Relaxed structures: SrMgS2O8

In SrMgS2O8, every Mg atom was replaced by Ca or Cd. Each began in the structure of SrMgS2O8, and the atoms and the lattice relaxed within its symmetry.

SrMgS2O8 (R-3), relaxed in PBEsol+D3(BJ) (VASP):
{"group": "R-3", "cell": {"a": 4.744, "c": 20.857}, "sites": [["Mg", "3b", 0, 0, 0.5], ["O", "6c", 0, 0, 0.3189], ["O", "18f", 0.006, 0.7059, 0.2259], ["S", "6c", 0, 0, 0.2476], ["Sr", "3a", 0, 0, 0]]}

SrMgS2O8 (R-3), relaxed in r2SCAN-L (VASP):
{"group": "R-3", "cell": {"a": 4.791, "c": 21.201}, "sites": [["Mg", "3b", 0, 0, 0.5], ["O", "6c", 0, 0, 0.3168], ["O", "18f", 0.0118, 0.7113, 0.2253], ["S", "6c", 0, 0, 0.2465], ["Sr", "3a", 0, 0, 0]]}

SrCaS2O8 (R-3), relaxed in PBEsol+D3(BJ) (VASP):
{"group": "R-3", "cell": {"a": 4.903, "c": 21.319}, "sites": [["Ca", "3b", 0, 0, 0.5], ["O", "6c", 0, 0, 0.3245], ["O", "18f", 0.0312, 0.7301, 0.7676], ["S", "6c", 0, 0, 0.2549], ["Sr", "3a", 0, 0, 0]]}

SrCaS2O8 (R-3), relaxed in r2SCAN-L (VASP):
{"group": "R-3", "cell": {"a": 4.958, "c": 21.704}, "sites": [["Ca", "3b", 0, 0, 0.5], ["O", "6c", 0, 0, 0.323], ["O", "18f", 0.0273, 0.7305, 0.7675], ["S", "6c", 0, 0, 0.2545], ["Sr", "3a", 0, 0, 0]]}

SrCaS2O8 (R-3), relaxed in r2SCAN+D4 (our DFT code):
{"group": "R-3", "cell": {"a": 4.939, "c": 21.607}, "sites": [["Ca", "3b", 0, 0, 0.5], ["O", "6c", 0, 0, 0.3231], ["O", "18f", 0.0287, 0.297, 0.7674], ["S", "6c", 0, 0, 0.2547], ["Sr", "3a", 0, 0, 0]]}

SrCdS2O8 (R-3), relaxed in PBEsol+D3(BJ) (VASP):
{"group": "R-3", "cell": {"a": 4.867, "c": 21.226}, "sites": [["Cd", "3b", 0, 0, 0.5], ["O", "6c", 0, 0, 0.3231], ["O", "18f", 0.0265, 0.7242, 0.7689], ["S", "6c", 0, 0, 0.2531], ["Sr", "3a", 0, 0, 0]]}

SrCdS2O8 (R-3), relaxed in r2SCAN-L (VASP):
{"group": "R-3", "cell": {"a": 4.922, "c": 21.609}, "sites": [["Cd", "3b", 0, 0, 0.5], ["O", "6c", 0, 0, 0.3216], ["O", "18f", 0.0236, 0.2983, 0.7688], ["S", "6c", 0, 0, 0.2528], ["Sr", "3a", 0, 0, 0]]}

SrCdS2O8 (R-3), relaxed in r2SCAN+D4 (our DFT code):
{"group": "R-3", "cell": {"a": 4.895, "c": 21.474}, "sites": [["Cd", "3b", 0, 0, 0.5], ["O", "6c", 0, 0, 0.3216], ["O", "18f", 0.0229, 0.2981, 0.769], ["S", "6c", 0, 0, 0.2527], ["Sr", "3a", 0, 0, 0]]}

SrCdS2O8 (R-3), held on the lattice of SrMgS2O8, relaxed in PBEsol+D3(BJ) (VASP):
{"group": "R-3", "cell": {"a": 4.744, "c": 20.858}, "sites": [["Cd", "3b", 0, 0, 0.5], ["O", "6c", 0, 0, 0.3248], ["O", "18f", 0.0216, 0.3896, 0.4353], ["S", "6c", 0, 0, 0.2538], ["Sr", "3a", 0, 0, 0]]}

SrCdS2O8 (R-3), held on the lattice of SrMgS2O8, relaxed in r2SCAN-L (VASP):
{"group": "R-3", "cell": {"a": 4.791, "c": 21.203}, "sites": [["Cd", "3b", 0, 0, 0.5], ["O", "6c", 0, 0, 0.3235], ["O", "18f", 0.0249, 0.3907, 0.4352], ["S", "6c", 0, 0, 0.2535], ["Sr", "3a", 0, 0, 0]]}

SrCdS2O8 (R-3), held on the lattice of SrMgS2O8, relaxed in r2SCAN+D4 (our DFT code):
{"group": "R-3", "cell": {"a": 4.776, "c": 21.099}, "sites": [["Cd", "3b", 0, 0, 0.5], ["O", "6c", 0, 0, 0.3234], ["O", "18f", 0.026, 0.3902, 0.4354], ["S", "6c", 0, 0, 0.2533], ["Sr", "3a", 0, 0, 0]]}
